Relaxed structures: MgTi2Pt2

Films of MgTi2Pt2 were cut with (100) or (101) faces. Each has the bulk's composition, and bare surfaces. Indices refer to the conventional cell of the ordered crystal (P4/mbm). The in-plane lattice was held at the bulk's, and all atoms relaxed.

The (100) surface of MgTi2Pt2 (P4/mbm), 11.3 Å film, relaxed in r2SCAN:
15
Lattice="7.4182 0 0 0 3.0639 0 0 0 22.9629" pbc="T T F"
Ti 6.373 1.532 6.716
Pt 1.032 0 6.901
Mg 3.695 0 7.602
Pt 6.403 0 8.781
Ti 1.2 1.532 9.075
Ti 4.936 1.532 10.31
Pt 2.732 0 10.469
Mg 0 0 11.481
Pt 4.687 0 12.494
Ti 2.482 1.532 12.653
Ti 6.218 1.532 13.888
Pt 1.015 0 14.182
Mg 3.723 0 15.361
Pt 6.386 0 16.062
Ti 1.045 1.532 16.247

The (100) surface of MgTi2Pt2 (P4/mbm), 11.3 Å film, relaxed in PBEsol:
15
Lattice="7.5008 0 0 0 2.9346 0 0 0 22.9629" pbc="T T F"
Ti 6.383 1.467 6.583
Pt 1.028 0 6.85
Mg 3.708 0 7.567
Pt 6.465 0 8.719
Ti 1.177 1.467 9.017
Ti 5.011 1.467 10.299
Pt 2.77 0 10.454
Mg 0 0 11.481
Pt 4.73 0 12.509
Ti 2.49 1.467 12.663
Ti 6.324 1.467 13.946
Pt 1.036 0 14.244
Mg 3.793 0 15.396
Pt 6.473 0 16.113
Ti 1.118 1.467 16.38

The (101) surface of MgTi2Pt2 (P4/mbm), 9.6 Å film, relaxed in r2SCAN:
35
Lattice="7.4182 0 0 0 8.0247 0 0 0 22.0974" pbc="T T F"
Pt 1.079 2.946 6.396
Ti 4.712 6.514 6.493
Mg 3.689 3.655 6.69
Pt 6.133 4.618 7.298
Ti 2.24 0.932 7.459
Ti 6.479 2.045 7.8
Pt 2.659 6.311 7.887
Mg 7.389 7.045 8.024
Pt 4.681 0.348 8.122
Ti 1.13 4.154 8.52
Ti 4.974 5.646 9.286
Pt 0.948 1.463 9.52
Mg 3.742 2.548 9.58
Pt 6.427 3.447 10.016
Ti 2.771 7.734 10.166
Pt 2.681 5.049 10.423
Ti 5.973 0.672 10.526
Mg 0 5.893 11.049
Ti 1.445 3.089 11.571
Pt 4.737 6.738 11.674
Ti 4.647 4.052 11.932
Pt 0.991 0.315 12.081
Mg 3.676 1.214 12.517
Pt 6.471 2.298 12.578
Ti 2.444 6.14 12.812
Ti 6.288 7.632 13.578
Pt 2.737 3.414 13.975
Mg 0.029 4.742 14.074
Pt 4.759 5.476 14.211
Ti 0.94 1.716 14.298
Ti 5.178 2.83 14.638
Pt 1.285 7.169 14.799
Mg 3.729 0.106 15.407
Ti 2.707 5.272 15.604
Pt 6.34 0.816 15.701

The (101) surface of MgTi2Pt2 (P4/mbm), 9.6 Å film, relaxed in PBEsol:
35
Lattice="7.5008 0 0 0 8.0544 0 0 0 22.0974" pbc="T T F"
Pt 1.062 2.928 6.508
Ti 4.781 6.475 6.607
Mg 3.697 3.671 6.787
Pt 6.222 4.577 7.376
Ti 2.257 0.913 7.542
Ti 6.528 2.022 7.865
Pt 2.693 6.333 7.95
Mg 7.474 7.048 8.057
Pt 4.714 0.322 8.179
Ti 1.13 4.162 8.589
Ti 5.031 5.661 9.321
Pt 0.944 1.479 9.555
Mg 3.783 2.54 9.607
Pt 6.508 3.445 10.04
Ti 2.792 7.752 10.193
Pt 2.726 5.062 10.438
Ti 6.034 0.647 10.528
Mg 0 5.915 11.049
Ti 1.467 3.129 11.569
Pt 4.775 6.768 11.659
Ti 4.708 4.078 11.905
Pt 0.993 0.331 12.057
Mg 3.718 1.235 12.49
Pt 6.557 2.296 12.543
Ti 2.469 6.169 12.776
Ti 6.371 7.668 13.508
Pt 2.787 3.454 13.919
Mg 0.026 4.782 14.04
Pt 4.808 5.497 14.148
Ti 0.973 1.753 14.232
Ti 5.244 2.863 14.556
Pt 1.279 7.253 14.721
Mg 3.804 0.105 15.311
Ti 2.72 5.355 15.49
Pt 6.439 0.847 15.589
